Computed properties of Sn4Ge2Si3C3 (Cm)

This crystal was derived from Ge2SiC (P3m1; itself made from Si by substitution) by replacing 66.7% of the Ge by Sn in an ordered pattern.

Method
We optimised the atoms and lattice with plane-wave r2SCAN, keeping the symmetry. For comparison we relaxed it with the hybrid HSE06 and PBEsol.

Computing times, on virtual CPUs of a shared Intel Xeon server
Method | k-points | One run
r2SCAN | 5×6×6 | 3.7 min on 2 CPUs
PBEsol | 5×6×6 | 4.2 min on 1 CPU
r2SCAN (second run) | 5×6×6 | 3.5 min on 1 CPU
HSE06 | 5×6×6 | 3.8 min on 8 CPUs
One run is the wall time to compute the 12-atom cell from scratch, at fixed geometry with those k-points, plus any analysis of its bands, orbitals and charges, which differs between methods.

The formation energy's elemental references include diamond-cubic C. The hardness isn't simulated, but is estimated as 0.151 times the shear modulus, by Teter's empirical rule. In tests on known covalent crystals, that was typically within 20% of the measured hardness, and at times 50% off. It leaves out the hardening of real samples by alloying, dopants and other defects. HSE06 tends to make a metal's bands too wide and its moments too large, so a GGA is often nearer to measurement.

Structure
The crystal is monoclinic (Cm). Its primitive cell in extended XYZ format, in Å:
12
Lattice="0.001 -0.0006 6.3524 0.0004 6.546 -0.0006 -5.6688 -3.2733 -0.0006" pbc="T T T"
C -0.01 2.345 2.815
C -3.925 2.109 2.814
C -1.759 5.38 2.668
Si -3.641 4.429 5.999
Si -1.877 0.939 6
Si -0.118 4.432 5.787
Sn -5.662 -1.033 0.601
Sn -3.826 2.147 0.601
Sn -3.769 -2.168 3.404
Sn -1.897 1.075 3.404
Ge -1.823 5.416 0.655
Ge -0.029 4.381 3.36

Stability
At 0 K, r2SCAN finds no imaginary vibration at the zone centre. In r2SCAN it is unstable against its elements.

Properties
Method | Formation energy (eV/atom) | Volume per atom (Å³) | Bulk modulus (GPa) | Vickers hardness estimate (GPa)
r2SCAN | 0.643 | 19.64 | n/a | n/a
HSE06 | 0.691 | 19.46 | n/a | n/a
PBEsol | 0.640 | 19.38 | 86 | 6.4

It has no band gap in r2SCAN. It has none in HSE06 either.